Hg2Al3 (P-3m1)

This crystal was built from Au2Al3 (P-3m1) by replacing Au by Hg.

Our DFT code relaxed the cell in r2SCAN, with our DFT code's soft PAW datasets, plane waves to 500 eV, Gaussian smearing of 0.1 eV. A copy was also relaxed with the hybrid HSE06 (our DFT code), PBEsol (GPAW) and r2SCAN+D3(BJ)+SOC (our DFT code).

Computing times, on virtual CPUs of a shared AMD EPYC server
Method | k-points | One run
r2SCAN (our DFT code) | 11×11×7 | 40 s on 1 CPU
r2SCAN (VASP) | 11×11×7 | not given
PBEsol (GPAW) | 11×11×7 | not given
r2SCAN+D3(BJ)+SOC (our DFT code) | 11×11×7 | 65 s on 1 CPU
rMS-RPBEl (VASP) | 11×11×7 | not given
sX-LDA (VASP) | 10×10×6 | not given
HSE06 (our DFT code) | 9×9×6 | 39 s on 4 CPUs
RPA@r2SCAN (VASP) | n/a | not given
One run is the wall time to compute the 5-atom cell from scratch, at fixed geometry with those k-points, plus any analysis of its bands, orbitals and charges, which differs between methods. sX-LDA (VASP) takes its exact exchange from every second k-point along each axis. The RPA's time for a cell covers about twenty starts of its program, on the primitive cell and several k-meshes, which count as one run.

A machine-learned potential finds that this structure, once disturbed, distorts and gains at least 43 meV per atom. HSE06 tends to make a metal's bands too wide and its moments too large, so a GGA is often nearer to measurement. The density of states is a broadened average over interpolated bands, and can be 20% or more from the value at the Fermi level itself.

Method | Formation energy (eV/atom) | Volume per atom (Å³) | Density of states at E_F (states/eV per atom) | Highest phonon at Γ (cm⁻¹)
r2SCAN | 0.236 | 20.89 | 0.34 | n/a
HSE06 | 0.206 | 21.15 | 0.35 | 221
PBEsol | 0.154 | 20.84 | 0.36 | n/a
r2SCAN+D3(BJ)+SOC | 0.172 | 20.19 | 0.33 | n/a

It has no band gap in r2SCAN. It has none in sX-LDA or HSE06 either.

At 0 K, HSE06 finds no imaginary vibration at the zone centre, though the machine-learned potential PET-OMAD-S finds it unstable against strain. In r2SCAN it is unstable against its elements. The RPA's numerical error is about 5 meV per atom in a crystal with a clear gap and 15 in one without, or at times three times that, so it doesn't resolve smaller differences. In RPA@r2SCAN (VASP), at the r2SCAN geometry, this crystal's formation energy from the elements is 0.219 eV/atom.

The crystal is trigonal (P-3m1). Its primitive cell in JSON:
{"lattice_angstrom": [[4.3141, 0.0, 0.0], [-2.157, 3.7361, 0.0], [0.0, 0.0, 6.4805]], "species": ["Al", "Al", "Al", "Hg", "Hg"], "fractional": [[0.0, 0.0, 0.0], [0.3333, 0.6667, 0.6372], [0.6667, 0.3333, 0.3628], [0.3333, 0.6667, 0.2111], [0.6667, 0.3333, 0.7889]]}